Relaxed structures: NaSr2LaSe4

In NaSr2LaSe4, every Na atom was replaced by Li or Ag. Each began in the structure of NaSr2LaSe4, and the atoms and the lattice relaxed within its symmetry.

NaSr2LaSe4 (P2/m), relaxed in r2SCAN+SOC (our DFT code):
{"group": "P2/m", "cell": {"a": 7.519, "b": 4.405, "c": 7.547, "beta": 108.81}, "sites": [["La", "1e", 0.5, 0.5, 0], ["Na", "1a", 0, 0, 0], ["Se", "2m", 0.2555, 0, 0.7596], ["Se", "2n", 0.2567, 0.5, 0.2457], ["Sr", "1f", 0, 0.5, 0.5], ["Sr", "1g", 0.5, 0, 0.5]]}

NaSr2LaSe4 (P2/m), relaxed in HISS (our DFT code):
{"group": "P2/m", "cell": {"a": 7.509, "b": 4.395, "c": 7.532, "beta": 108.75}, "sites": [["La", "1e", 0.5, 0.5, 0], ["Na", "1a", 0, 0, 0], ["Se", "2m", 0.2563, 0, 0.7599], ["Se", "2n", 0.2575, 0.5, 0.2466], ["Sr", "1f", 0, 0.5, 0.5], ["Sr", "1g", 0.5, 0, 0.5]]}

LiSr2LaSe4 (P2/m), relaxed in PBEsol (our DFT code):
{"group": "P2/m", "cell": {"a": 7.318, "b": 4.324, "c": 7.41, "beta": 109.08}, "sites": [["La", "1e", 0.5, 0.5, 0], ["Li", "1a", 0, 0, 0], ["Se", "2m", 0.2504, 0, 0.763], ["Se", "2n", 0.2474, 0.5, 0.2384], ["Sr", "1f", 0, 0.5, 0.5], ["Sr", "1g", 0.5, 0, 0.5]]}

LiSr2LaSe4 (P2/m), relaxed in LDA (GPAW):
{"group": "P2/m", "cell": {"a": 7.244, "b": 4.283, "c": 7.347, "beta": 109.18}, "sites": [["La", "1e", 0.5, 0.5, 0], ["Li", "1a", 0, 0, 0], ["Se", "2m", 0.2496, 0, 0.7625], ["Se", "2n", 0.2463, 0.5, 0.2381], ["Sr", "1f", 0, 0.5, 0.5], ["Sr", "1g", 0.5, 0, 0.5]]}

LiSr2LaSe4 (P2/m), relaxed in r2SCAN+SOC (our DFT code):
{"group": "P2/m", "cell": {"a": 7.417, "b": 4.379, "c": 7.498, "beta": 108.88}, "sites": [["La", "1e", 0.5, 0.5, 0], ["Li", "1a", 0, 0, 0], ["Se", "2m", 0.2506, 0, 0.7627], ["Se", "2n", 0.2495, 0.5, 0.2403], ["Sr", "1f", 0, 0.5, 0.5], ["Sr", "1g", 0.5, 0, 0.5]]}

LiSr2LaSe4 (P2/m), relaxed in HSE06 (our DFT code):
{"group": "P2/m", "cell": {"a": 7.404, "b": 4.371, "c": 7.486, "beta": 108.85}, "sites": [["La", "1e", 0.5, 0.5, 0], ["Li", "1a", 0, 0, 0], ["Se", "2m", 0.2508, 0, 0.7636], ["Se", "2n", 0.2491, 0.5, 0.2398], ["Sr", "1f", 0, 0.5, 0.5], ["Sr", "1g", 0.5, 0, 0.5]]}

LiSr2LaSe4 (P2/m), relaxed in HISS (our DFT code):
{"group": "P2/m", "cell": {"a": 7.395, "b": 4.367, "c": 7.48, "beta": 108.85}, "sites": [["La", "1e", 0.5, 0.5, 0], ["Li", "1a", 0, 0, 0], ["Se", "2m", 0.2508, 0, 0.7631], ["Se", "2n", 0.2495, 0.5, 0.2406], ["Sr", "1f", 0, 0.5, 0.5], ["Sr", "1g", 0.5, 0, 0.5]]}

AgSr2LaSe4 (P2/m), unstable to distortion according to a learned potential, relaxed in PBEsol (our DFT code):
{"group": "P2/m", "cell": {"a": 7.307, "b": 4.326, "c": 7.449, "beta": 110.26}, "sites": [["Ag", "1a", 0, 0, 0], ["La", "1e", 0.5, 0.5, 0], ["Se", "2m", 0.2554, 0, 0.7571], ["Se", "2n", 0.2413, 0.5, 0.2324], ["Sr", "1f", 0, 0.5, 0.5], ["Sr", "1g", 0.5, 0, 0.5]]}

AgSr2LaSe4 (P2/m), unstable to distortion according to a learned potential, relaxed in LDA (GPAW):
{"group": "P2/m", "cell": {"a": 7.223, "b": 4.283, "c": 7.386, "beta": 110.43}, "sites": [["Ag", "1a", 0, 0, 0], ["La", "1e", 0.5, 0.5, 0], ["Se", "2m", 0.2545, 0, 0.7566], ["Se", "2n", 0.2388, 0.5, 0.231], ["Sr", "1f", 0, 0.5, 0.5], ["Sr", "1g", 0.5, 0, 0.5]]}

AgSr2LaSe4 (P2/m), unstable to distortion according to a learned potential, relaxed in r2SCAN+SOC (our DFT code):
{"group": "P2/m", "cell": {"a": 7.425, "b": 4.384, "c": 7.535, "beta": 109.79}, "sites": [["Ag", "1a", 0, 0, 0], ["La", "1e", 0.5, 0.5, 0], ["Se", "2m", 0.2553, 0, 0.7575], ["Se", "2n", 0.2465, 0.5, 0.2371], ["Sr", "1f", 0, 0.5, 0.5], ["Sr", "1g", 0.5, 0, 0.5]]}

AgSr2LaSe4 (P2/m), unstable to distortion according to a learned potential, relaxed in HSE06 (our DFT code):
{"group": "P2/m", "cell": {"a": 7.432, "b": 4.381, "c": 7.53, "beta": 109.68}, "sites": [["Ag", "1a", 0, 0, 0], ["La", "1e", 0.5, 0.5, 0], ["Se", "2m", 0.2562, 0, 0.7581], ["Se", "2n", 0.2481, 0.5, 0.2381], ["Sr", "1f", 0, 0.5, 0.5], ["Sr", "1g", 0.5, 0, 0.5]]}

AgSr2LaSe4 (P2/m), unstable to distortion according to a learned potential, relaxed in HISS (our DFT code):
{"group": "P2/m", "cell": {"a": 7.423, "b": 4.377, "c": 7.521, "beta": 109.54}, "sites": [["Ag", "1a", 0, 0, 0], ["La", "1e", 0.5, 0.5, 0], ["Se", "2m", 0.2557, 0, 0.7582], ["Se", "2n", 0.249, 0.5, 0.2395], ["Sr", "1f", 0, 0.5, 0.5], ["Sr", "1g", 0.5, 0, 0.5]]}

AgSr2LaSe4 (P2/m), held on the lattice of NaSr2LaSe4, relaxed in r2SCAN (our DFT code):
{"group": "P2/m", "cell": {"a": 7.519, "b": 4.405, "c": 7.547, "beta": 108.81}, "sites": [["Ag", "1a", 0, 0, 0], ["La", "1e", 0.5, 0.5, 0], ["Se", "2m", 0.2553, 0, 0.7599], ["Se", "2n", 0.2497, 0.5, 0.2399], ["Sr", "1f", 0, 0.5, 0.5], ["Sr", "1g", 0.5, 0, 0.5]]}

AgSr2LaSe4 (P2/m), held on the lattice of NaSr2LaSe4, relaxed in PBEsol (our DFT code):
{"group": "P2/m", "cell": {"a": 7.434, "b": 4.354, "c": 7.464, "beta": 108.92}, "sites": [["Ag", "1a", 0, 0, 0], ["La", "1e", 0.5, 0.5, 0], ["Se", "2m", 0.2554, 0, 0.7604], ["Se", "2n", 0.2451, 0.5, 0.2358], ["Sr", "1f", 0, 0.5, 0.5], ["Sr", "1g", 0.5, 0, 0.5]]}

AgSr2LaSe4 (P2/m), held on the lattice of NaSr2LaSe4, relaxed in LDA (GPAW):
{"group": "P2/m", "cell": {"a": 7.347, "b": 4.31, "c": 7.394, "beta": 109.02}, "sites": [["Ag", "1a", 0, 0, 0], ["La", "1e", 0.5, 0.5, 0], ["Se", "2m", 0.2543, 0, 0.7599], ["Se", "2n", 0.2424, 0.5, 0.2341], ["Sr", "1f", 0, 0.5, 0.5], ["Sr", "1g", 0.5, 0, 0.5]]}

AgSr2LaSe4 (P2/m), held on the lattice of NaSr2LaSe4, relaxed in r2SCAN+SOC (our DFT code):
{"group": "P2/m", "cell": {"a": 7.519, "b": 4.405, "c": 7.547, "beta": 108.81}, "sites": [["Ag", "1a", 0, 0, 0], ["La", "1e", 0.5, 0.5, 0], ["Se", "2m", 0.2553, 0, 0.7599], ["Se", "2n", 0.2496, 0.5, 0.2398], ["Sr", "1f", 0, 0.5, 0.5], ["Sr", "1g", 0.5, 0, 0.5]]}

AgSr2LaSe4 (P2/m), held on the lattice of NaSr2LaSe4, relaxed in HSE06 (our DFT code):
{"group": "P2/m", "cell": {"a": 7.519, "b": 4.401, "c": 7.54, "beta": 108.76}, "sites": [["Ag", "1a", 0, 0, 0], ["La", "1e", 0.5, 0.5, 0], ["Se", "2m", 0.2563, 0, 0.7604], ["Se", "2n", 0.2511, 0.5, 0.2409], ["Sr", "1f", 0, 0.5, 0.5], ["Sr", "1g", 0.5, 0, 0.5]]}

AgSr2LaSe4 (P2/m), held on the lattice of NaSr2LaSe4, relaxed in HISS (our DFT code):
{"group": "P2/m", "cell": {"a": 7.509, "b": 4.395, "c": 7.532, "beta": 108.75}, "sites": [["Ag", "1a", 0, 0, 0], ["La", "1e", 0.5, 0.5, 0], ["Se", "2m", 0.256, 0, 0.7602], ["Se", "2n", 0.2516, 0.5, 0.2418], ["Sr", "1f", 0, 0.5, 0.5], ["Sr", "1g", 0.5, 0, 0.5]]}
